Relaxed structures: Ti2N

In Ti2N, one Ti atom in 16 was replaced by In or Ta. All runs used one cell of 24 atoms, in which the atoms and the lattice relaxed.

In substituting for Ti in Ti2N (P42/mnm), 1 in 16, relaxed in r2SCAN:
{"group": "Imm2", "cell": {"a": 6.915, "b": 12.174, "c": 7.156}, "sites": [["In", "2a", 0, 0, 0.2825], ["N", "2a", 0, 0, 0.9639], ["N", "2b", 0, 0.5, 0.9956], ["N", "4d", 0, 0.1357, 0.5211], ["N", "4d", 0, 0.2499, 0.0046], ["N", "4d", 0, 0.3758, 0.4997], ["Ti", "2a", 0, 0, 0.691], ["Ti", "2b", 0, 0.5, 0.294], ["Ti", "2b", 0, 0.5, 0.7016], ["Ti", "4d", 0, 0.2513, 0.2988], ["Ti", "4d", 0, 0.2564, 0.7095], ["Ti", "8e", 0.2026, 0.1243, 0.995], ["Ti", "8e", 0.2028, 0.3741, 0.0061]]}

In substituting for Ti in Ti2N (P42/mnm), 1 in 16, relaxed in PBEsol:
{"group": "Imm2", "cell": {"a": 6.871, "b": 12.093, "c": 7.106}, "sites": [["In", "2a", 0, 0, 0.7174], ["N", "2a", 0, 0, 0.0356], ["N", "2b", 0, 0.5, 0.0032], ["N", "4d", 0, 0.1355, 0.4798], ["N", "4d", 0, 0.2498, 0.9951], ["N", "4d", 0, 0.376, 0.5003], ["Ti", "2a", 0, 0, 0.3094], ["Ti", "2b", 0, 0.5, 0.2975], ["Ti", "2b", 0, 0.5, 0.7056], ["Ti", "4d", 0, 0.2513, 0.7007], ["Ti", "4d", 0, 0.2567, 0.2903], ["Ti", "8e", 0.2024, 0.1244, 0.0056], ["Ti", "8e", 0.2029, 0.374, 0.9942]]}

In substituting for Ti in Ti2N (P42/mnm), 1 in 16, relaxed in r2SCAN+SOC:
{"group": "Imm2", "cell": {"a": 6.914, "b": 12.174, "c": 7.156}, "sites": [["In", "2a", 0, 0, 0.2825], ["N", "2a", 0, 0, 0.9639], ["N", "2b", 0, 0.5, 0.9956], ["N", "4d", 0, 0.1357, 0.521], ["N", "4d", 0, 0.2499, 0.0046], ["N", "4d", 0, 0.3758, 0.4997], ["Ti", "2a", 0, 0, 0.691], ["Ti", "2b", 0, 0.5, 0.294], ["Ti", "2b", 0, 0.5, 0.7016], ["Ti", "4d", 0, 0.2514, 0.2988], ["Ti", "4d", 0, 0.2563, 0.7096], ["Ti", "8e", 0.2026, 0.1242, 0.995], ["Ti", "8e", 0.2028, 0.3741, 0.006]]}

In substituting for Ti in Ti2N (P42/mnm), 1 in 16, relaxed in HSE06:
{"group": "Imm2", "cell": {"a": 6.88, "b": 12.096, "c": 7.124}, "sites": [["In", "2a", 0, 0, 0.717], ["N", "2a", 0, 0, 0.036], ["N", "2b", 0, 0.5, 0.0055], ["N", "4d", 0, 0.136, 0.479], ["N", "4d", 0, 0.2503, 0.9951], ["N", "4d", 0, 0.3758, 0.5005], ["Ti", "2a", 0, 0, 0.309], ["Ti", "2b", 0, 0.5, 0.3004], ["Ti", "2b", 0, 0.5, 0.7053], ["Ti", "4d", 0, 0.2516, 0.7005], ["Ti", "4d", 0, 0.2561, 0.2908], ["Ti", "8e", 0.2017, 0.1242, 0.0049], ["Ti", "8e", 0.2023, 0.3743, 0.9939]]}

Ta substituting for Ti in Ti2N (P42/mnm), 1 in 16, relaxed in r2SCAN:
{"group": "Imm2", "cell": {"a": 6.986, "b": 12.106, "c": 7.009}, "sites": [["N", "2a", 0, 0, 0.9947], ["N", "2b", 0, 0.5, 0.0013], ["N", "4d", 0, 0.1263, 0.5037], ["N", "4d", 0, 0.2506, 0.9989], ["N", "4d", 0, 0.3751, 0.5005], ["Ta", "2a", 0, 0, 0.294], ["Ti", "2a", 0, 0, 0.7044], ["Ti", "2b", 0, 0.5, 0.2979], ["Ti", "2b", 0, 0.5, 0.7034], ["Ti", "4d", 0, 0.2499, 0.2962], ["Ti", "4d", 0, 0.2501, 0.7023], ["Ti", "8e", 0.2023, 0.3755, 0.0011], ["Ti", "8e", 0.2032, 0.1261, 0.9992]]}

Ta substituting for Ti in Ti2N (P42/mnm), 1 in 16, relaxed in PBEsol:
{"group": "Imm2", "cell": {"a": 6.939, "b": 12.028, "c": 6.965}, "sites": [["N", "2a", 0, 0, 0.9944], ["N", "2b", 0, 0.5, 0.0012], ["N", "4d", 0, 0.1264, 0.5037], ["N", "4d", 0, 0.2505, 0.9992], ["N", "4d", 0, 0.3751, 0.5004], ["Ta", "2a", 0, 0, 0.2943], ["Ti", "2a", 0, 0, 0.7042], ["Ti", "2b", 0, 0.5, 0.2979], ["Ti", "2b", 0, 0.5, 0.7033], ["Ti", "4d", 0, 0.25, 0.2965], ["Ti", "4d", 0, 0.2502, 0.7026], ["Ti", "8e", 0.2021, 0.3754, 0.0011], ["Ti", "8e", 0.2032, 0.126, 0.9989]]}

Ta substituting for Ti in Ti2N (P42/mnm), 1 in 16, relaxed in r2SCAN+SOC:
{"group": "Imm2", "cell": {"a": 6.984, "b": 12.105, "c": 7.009}, "sites": [["N", "2a", 0, 0, 0.9947], ["N", "2b", 0, 0.5, 0.0013], ["N", "4d", 0, 0.1263, 0.5036], ["N", "4d", 0, 0.2506, 0.9988], ["N", "4d", 0, 0.3751, 0.5005], ["Ta", "2a", 0, 0, 0.2941], ["Ti", "2a", 0, 0, 0.7045], ["Ti", "2b", 0, 0.5, 0.2979], ["Ti", "2b", 0, 0.5, 0.7033], ["Ti", "4d", 0, 0.2499, 0.2962], ["Ti", "4d", 0, 0.2501, 0.7023], ["Ti", "8e", 0.2022, 0.3755, 0.0009], ["Ti", "8e", 0.2032, 0.1261, 0.9995]]}

Ta substituting for Ti in Ti2N (P42/mnm), 1 in 16, relaxed in HSE06:
{"group": "Imm2", "cell": {"a": 6.952, "b": 12.024, "c": 6.979}, "sites": [["N", "2a", 0, 0, 0.9936], ["N", "2b", 0, 0.5, 0.0016], ["N", "4d", 0, 0.1267, 0.5043], ["N", "4d", 0, 0.2505, 0.999], ["N", "4d", 0, 0.3752, 0.5006], ["Ta", "2a", 0, 0, 0.2942], ["Ti", "2a", 0, 0, 0.7033], ["Ti", "2b", 0, 0.5, 0.2987], ["Ti", "2b", 0, 0.5, 0.7028], ["Ti", "4d", 0, 0.25, 0.2971], ["Ti", "4d", 0, 0.2504, 0.7015], ["Ti", "8e", 0.2015, 0.3755, 0.0014], ["Ti", "8e", 0.2023, 0.1261, 0.9989]]}
